Relaxed structures: GaO

In GaO, every Ga atom was replaced by Al or In. Each began in the structure of GaO, and the atoms and the lattice relaxed within its symmetry.

GaO (Immm), relaxed in r2SCAN (VASP):
{"group": "Immm", "cell": {"a": 3.31, "b": 3.948, "c": 8.243}, "sites": [["Ga", "4i", 0, 0, 0.1469], ["O", "4j", 0, 0.5, 0.2269]]}

GaO (Immm), relaxed in MS-PBEl (VASP):
{"group": "Immm", "cell": {"a": 3.321, "b": 3.987, "c": 8.32}, "sites": [["Ga", "4i", 0, 0, 0.1467], ["O", "4j", 0, 0.5, 0.2283]]}

AlO (Immm), relaxed in r2SCAN (VASP):
{"group": "Immm", "cell": {"a": 3.257, "b": 3.704, "c": 8.292}, "sites": [["Al", "4i", 0, 0, 0.1562], ["O", "4j", 0, 0.5, 0.2288]]}

AlO (Immm), relaxed in MS-PBEl (VASP):
{"group": "Immm", "cell": {"a": 3.29, "b": 3.733, "c": 8.351}, "sites": [["Al", "4i", 0, 0, 0.156], ["O", "4j", 0, 0.5, 0.2301]]}

InO (started in Immm), relaxed in PBEsol (Quantum ESPRESSO) (doubtful: two programs disagree under PBEsol):
{"group": "I4/mmm", "cell": {"a": 3.9, "c": 9.467}, "sites": [["In", "4e", 0, 0, 0.1451], ["O", "4d", 0, 0.5, 0.25]]}

InO (Immm), relaxed in MS-PBEl (VASP):
{"group": "Immm", "cell": {"a": 3.955, "b": 3.956, "c": 9.531}, "sites": [["In", "4i", 0, 0, 0.1454], ["O", "4j", 0, 0.5, 0.25]]}

AlO (Immm), held on the lattice of GaO, relaxed in r2SCAN (VASP):
{"group": "Immm", "cell": {"a": 3.311, "b": 3.948, "c": 8.244}, "sites": [["Al", "4i", 0, 0, 0.1588], ["O", "4j", 0, 0.5, 0.2325]]}

AlO (Immm), held on the lattice of GaO, relaxed in MS-PBEl (VASP):
{"group": "Immm", "cell": {"a": 3.321, "b": 3.988, "c": 8.32}, "sites": [["Al", "4i", 0, 0, 0.1584], ["O", "4j", 0, 0.5, 0.2326]]}
